Relaxed structures: AgMg2GaO4

Shear strain was applied to AgMg2GaO4 between [001] and [100]. The strain is the decrease of the right angle between them, in hundredths of a radian. Indices refer to the conventional cell of the ordered crystal (I-42m). Only the atoms relaxed in the strained cells.

AgMg2GaO4 (I-42m), relaxed in HSE06 (our DFT code):
{"group": "I-42m", "cell": {"a": 4.829, "c": 8.692}, "sites": [["Ag", "2a", 0, 0, 0], ["Ga", "2b", 0, 0, 0.5], ["Mg", "4d", 0, 0.5, 0.25], ["O", "8i", 0.209, 0.209, 0.6357]]}

AgMg2GaO4 (I-42m), relaxed in LDA (VASP):
{"group": "I-42m", "cell": {"a": 4.756, "c": 8.613}, "sites": [["Ag", "2a", 0, 0, 0], ["Ga", "2b", 0, 0, 0.5], ["Mg", "4d", 0, 0.5, 0.25], ["O", "8i", 0.2121, 0.2121, 0.6351]]}

AgMg2GaO4 (I-42m), relaxed in SOGGA (VASP):
{"group": "I-42m", "cell": {"a": 4.812, "c": 8.649}, "sites": [["Ag", "2a", 0, 0, 0], ["Ga", "2b", 0, 0, 0.5], ["Mg", "4d", 0, 0.5, 0.25], ["O", "8i", 0.2111, 0.2111, 0.6351]]}

AgMg2GaO4 (I-42m), +1.12% shear strain between [001] and [100], relaxed in HSE06 (our DFT code):
{"group": "C2", "cell": {"a": 9.896, "b": 4.829, "c": 4.829, "beta": 118.56}, "sites": [["Ag", "2a", 0, 0.9962, 0], ["Ga", "2b", 0, 0.4996, 0.5], ["Mg", "4c", 0.25, 0.9999, 0.751], ["O", "4c", 0.135, 0.2921, 0.8446], ["O", "4c", 0.1363, 0.7101, 0.4279]]}

AgMg2GaO4 (I-42m), +1.12% shear strain between [001] and [100], relaxed in PBEsol (our DFT code):
{"group": "C2", "cell": {"a": 9.886, "b": 4.819, "c": 4.819, "beta": 118.53}, "sites": [["Ag", "2a", 0, 0.9958, 0], ["Ga", "2b", 0, 0.4997, 0.5], ["Mg", "4c", 0.25, 0.4999, 0.2488], ["O", "4c", 0.1344, 0.2903, 0.8458], ["O", "4c", 0.1358, 0.712, 0.4255]]}

AgMg2GaO4 (I-42m), +1.12% shear strain between [001] and [100], relaxed in r2SCAN (our DFT code):
{"group": "C2", "cell": {"a": 9.862, "b": 4.832, "c": 4.832, "beta": 118.7}, "sites": [["Ag", "2a", 0, 0.9958, 0], ["Ga", "2b", 0, 0.4997, 0.5], ["Mg", "4c", 0.25, 0.5, 0.2489], ["O", "4c", 0.1353, 0.2921, 0.845], ["O", "4c", 0.1368, 0.7102, 0.4283]]}

AgMg2GaO4 (I-42m), +1.12% shear strain between [001] and [100], relaxed in LDA (VASP):
{"group": "C2", "cell": {"a": 9.791, "b": 4.758, "c": 4.758, "beta": 118.43}, "sites": [["Ag", "2a", 0, 0.9956, 0], ["Ga", "2b", 0, 0.4997, 0.5], ["Mg", "4c", 0.25, 0.4999, 0.2487], ["O", "4c", 0.1343, 0.2891, 0.847], ["O", "4c", 0.1358, 0.7133, 0.4244]]}

AgMg2GaO4 (I-42m), +2.25% shear strain between [001] and [100], relaxed in HSE06 (our DFT code):
{"group": "C2", "cell": {"a": 9.849, "b": 4.829, "c": 4.829, "beta": 118.07}, "sites": [["Ag", "2a", 0, 0.9924, 0], ["Ga", "2b", 0, 0.4993, 0.5], ["Mg", "4c", 0.25, 0.9997, 0.752], ["O", "4c", 0.1344, 0.2932, 0.8444], ["O", "4c", 0.137, 0.7112, 0.429]]}

AgMg2GaO4 (I-42m), +2.25% shear strain between [001] and [100], relaxed in PBEsol (our DFT code):
{"group": "C2", "cell": {"a": 9.838, "b": 4.819, "c": 4.819, "beta": 118.03}, "sites": [["Ag", "2a", 0, 0.9915, 0], ["Ga", "2b", 0, 0.4994, 0.5], ["Mg", "4c", 0.25, 0.4998, 0.2475], ["O", "4c", 0.1336, 0.2914, 0.8457], ["O", "4c", 0.1366, 0.7133, 0.4268]]}

AgMg2GaO4 (I-42m), +2.25% shear strain between [001] and [100], relaxed in r2SCAN (our DFT code):
{"group": "C2", "cell": {"a": 9.814, "b": 4.832, "c": 4.833, "beta": 118.2}, "sites": [["Ag", "2a", 0, 0.9915, 0], ["Ga", "2b", 0, 0.4993, 0.5], ["Mg", "4c", 0.25, 0.5, 0.2477], ["O", "4c", 0.1345, 0.2932, 0.845], ["O", "4c", 0.1375, 0.7114, 0.4297]]}

AgMg2GaO4 (I-42m), +2.25% shear strain between [001] and [100], relaxed in LDA (VASP):
{"group": "C2", "cell": {"a": 9.744, "b": 4.758, "c": 4.758, "beta": 117.93}, "sites": [["Ag", "2a", 0, 0.9912, 0], ["Ga", "2b", 0, 0.4994, 0.5], ["Mg", "4c", 0.25, 0.4999, 0.2474], ["O", "4c", 0.1334, 0.2903, 0.8469], ["O", "4c", 0.1365, 0.7146, 0.4257]]}

AgMg2GaO4 (I-42m), +3.38% shear strain between [001] and [100], relaxed in HSE06 (our DFT code):
{"group": "C2", "cell": {"a": 9.801, "b": 4.829, "c": 4.83, "beta": 117.57}, "sites": [["Ag", "2a", 0, 0.9887, 0], ["Ga", "2b", 0, 0.4989, 0.5], ["Mg", "4c", 0.25, 0.9996, 0.753], ["O", "4c", 0.1337, 0.2943, 0.8443], ["O", "4c", 0.1375, 0.7124, 0.4299]]}

AgMg2GaO4 (I-42m), +3.38% shear strain between [001] and [100], relaxed in PBEsol (our DFT code):
{"group": "C2", "cell": {"a": 9.791, "b": 4.819, "c": 4.82, "beta": 117.54}, "sites": [["Ag", "2a", 0, 0.9874, 0], ["Ga", "2b", 0, 0.4991, 0.5], ["Mg", "4c", 0.25, 0.4997, 0.2463], ["O", "4c", 0.1328, 0.2925, 0.8455], ["O", "4c", 0.1372, 0.7145, 0.4279]]}

AgMg2GaO4 (I-42m), +3.38% shear strain between [001] and [100], relaxed in r2SCAN (our DFT code):
{"group": "C2", "cell": {"a": 9.767, "b": 4.832, "c": 4.833, "beta": 117.7}, "sites": [["Ag", "2a", 0, 0.9874, 0], ["Ga", "2b", 0, 0.499, 0.5], ["Mg", "4c", 0.25, 0.4999, 0.2466], ["O", "4c", 0.1337, 0.2943, 0.8449], ["O", "4c", 0.1382, 0.7126, 0.4309]]}

AgMg2GaO4 (I-42m), +3.38% shear strain between [001] and [100], relaxed in LDA (VASP):
{"group": "C2", "cell": {"a": 9.698, "b": 4.758, "c": 4.758, "beta": 117.43}, "sites": [["Ag", "2a", 0, 0.9871, 0], ["Ga", "2b", 0, 0.4991, 0.5], ["Mg", "4c", 0.25, 0.4997, 0.2461], ["O", "4c", 0.1327, 0.2914, 0.8467], ["O", "4c", 0.1372, 0.7159, 0.4267]]}

AgMg2GaO4 (I-42m), +3.38% shear strain between [001] and [100], relaxed in SOGGA (VASP):
{"group": "C2", "cell": {"a": 9.757, "b": 4.812, "c": 4.812, "beta": 117.6}, "sites": [["Ag", "2a", 0, 0.9869, 0], ["Ga", "2b", 0, 0.4992, 0.5], ["Mg", "4c", 0.25, 0.4998, 0.2462], ["O", "4c", 0.1327, 0.2924, 0.8458], ["O", "4c", 0.1373, 0.7149, 0.4279]]}
